Computed properties of Cr3MoC2 (Fmm2)

Cr3MoC2 was modelled from Cr2B (I4/mcm) by replacing B by C, then replacing 25% of the Cr by Mo in an ordered pattern.

How was it computed?
VASP relaxed the cell in r2SCAN, with PBE PAW potentials (C, Cr, Mo_sv), a 520 eV cutoff, Gaussian smearing of 0.1 eV. That geometry also served for RPA@r2SCAN (VASP). A copy was also relaxed with PBEsol (VASP).

Computing times, on virtual CPUs of a shared Intel Xeon server
Method | k-points | One run
r2SCAN (VASP) | 11×11×11 | not given
r2SCAN (GPAW) | 11×11×11 | 3.6 min on 8 CPUs
PBEsol (VASP) | 11×11×11 | not given
MN15-L (VASP) | 11×11×11 | not given
LAK (VASP) | 11×11×11 | not given
RPA@r2SCAN (VASP) | n/a | not given
One run is the wall time to compute the 6-atom cell from scratch, at fixed geometry with those k-points, plus any analysis of its bands, orbitals and charges, which differs between methods. The RPA's time for a cell covers about twenty starts of its program, on the primitive cell and several k-meshes, which count as one run.

The properties listed below are for a state with no moment on Cr. The formation energy's elemental references include diamond-cubic C. The RPA's numerical error is about 5 meV per atom in a crystal with a clear gap and 15 in one without, or at times three times that, so it doesn't resolve smaller differences. Its formation energies count from magnetic elements whose own energies can be 0.1 to 0.2 eV per atom off. The density of states is a broadened average over interpolated bands, and can be 20% or more from the value at the Fermi level itself.

Where are the atoms?
{"space_group": "Fmm2 (No. 42)", "abc_angstrom": [4.709, 7.07, 6.976], "angles": [90, 90, 90], "sites": [["C", "8b", 0.25, 0.25, 0.2544], ["Mo", "4a", 0, 0, 0.1709], ["Cr", "4a", 0, 0, 0.8212], ["Cr", "8c", 0, 0.1764, 0.4996]]}

What does the calculation predict?
Property | r2SCAN | PBEsol | RPA@r2SCAN
Formation energy (eV/atom) | 0.271 | 0.058 | 0.114
Volume per atom (Å³) | 9.68 | 9.50 | n/a
Density of states within 0.4 eV of E_F (states/eV per atom) | 0.80 | 0.85 | n/a

It has no band gap in r2SCAN, and the states at the Fermi level are mainly Cr d.

What is known of its stability?
At 0 K, the machine-learned potential SevenNet-l3i5 finds no imaginary vibration in a supercell of 48 atoms. In r2SCAN it is unstable against its elements. In RPA@r2SCAN (VASP), at the r2SCAN geometry, this crystal's energy of mixing from Cr2C and Mo2C in the I4/mcm structure is 43.3 meV/atom.